Magnetic moments of Ca2GdBiO6 (Fm-3m)

The starting structure is that of Ba2YBiO6 (Fm-3m), with Y replaced by Gd, and Ba replaced by Ca.

Method
VASP relaxed the atoms and the lattice in PBE+U, with PBE PAW potentials (O, Ca_pv, Gd, Bi), a 520 eV cutoff, Gaussian smearing of 0.05 eV, U = 6 eV on Gd f and 5×5×5 k-points along the computed cell's own vectors. The spins are collinear and spin–orbit coupling is left out, so no moment has an orbital part. An atom's moment is the part within a sphere round it, so the atoms' moments needn't add up to the cell's. In a test, a search of spin orders like the one below ended with antiparallel spins for three in four known antiferromagnets, and with parallel ones for seven in eight ferromagnets.

Computing times, on virtual CPUs of a shared server
Method | k-points | Work | Runs | Total CPU time
PBE+U (VASP) | 5×5×5 | 1 cell of 10 atoms, relaxed | 6 | 2.9 h
A total includes any relaxation, mostly from another method's geometry, and further runs for band edges, spin states, other properties or references, whose cells and meshes can differ.

A machine-learned potential finds that the relaxed structure, once disturbed, distorts and gains about 271 meV per atom or more. The PBE+U formation energy is against the pure elements, each relaxed by the same method. It includes the fitted corrections of Wang et al. (2021) that the Materials Project uses: −0.687 eV for each O. In a test on known compounds, such values lay typically 0.05 eV per atom from measured enthalpies, and over 0.18 in one case of ten. It doesn't show whether the crystal is stable against other compounds.

Structure
The crystal is cubic (Fm-3m). Its 10-atom cell in JSON:
{"lattice_angstrom": [[0.0, 4.299, 4.299], [4.299, 0.0, 4.299], [4.299, 4.299, 0.0]], "species": ["O", "O", "O", "O", "O", "O", "Ca", "Ca", "Gd", "Bi"], "fractional": [[0.2428, 0.7572, 0.7572], [0.7572, 0.2428, 0.7572], [0.2428, 0.7572, 0.2428], [0.7572, 0.7572, 0.2428], [0.7572, 0.2428, 0.2428], [0.2428, 0.2428, 0.7572], [0.25, 0.25, 0.25], [0.75, 0.75, 0.75], [0.5, 0.5, 0.5], [0.0, 0.0, 0.0]]}

Spin moments in μB, in the same order of atoms:
PBE+U: −0.01 −0.01 −0.01 −0.01 −0.01 −0.01 0.00 0.00 6.83 0.00

Results
Property | Method and value
Net spin moment of the 10-atom cell | PBE+U gives 7.00 μB
Formation energy | PBE+U gives −2.555 eV/atom
Volume | PBE+U gives 15.89 Å³ per atom

In PBE+U the state given has parallel spins, and a gap at the computed k-points. Its spins started with sizes of 7 μB on Gd. The crystal was first relaxed from a start with parallel spins, and two other patterns of signs were then tried at that geometry. The first state is the one given. The nearest other had antiparallel spins that cancel, and lay within 1 meV per atom of Gd of it, above or below. So small a difference leaves the true order open. The relaxation kept the symmetry of the atoms and their starting spins. Any distortions of under 0.02 Å were then averaged out.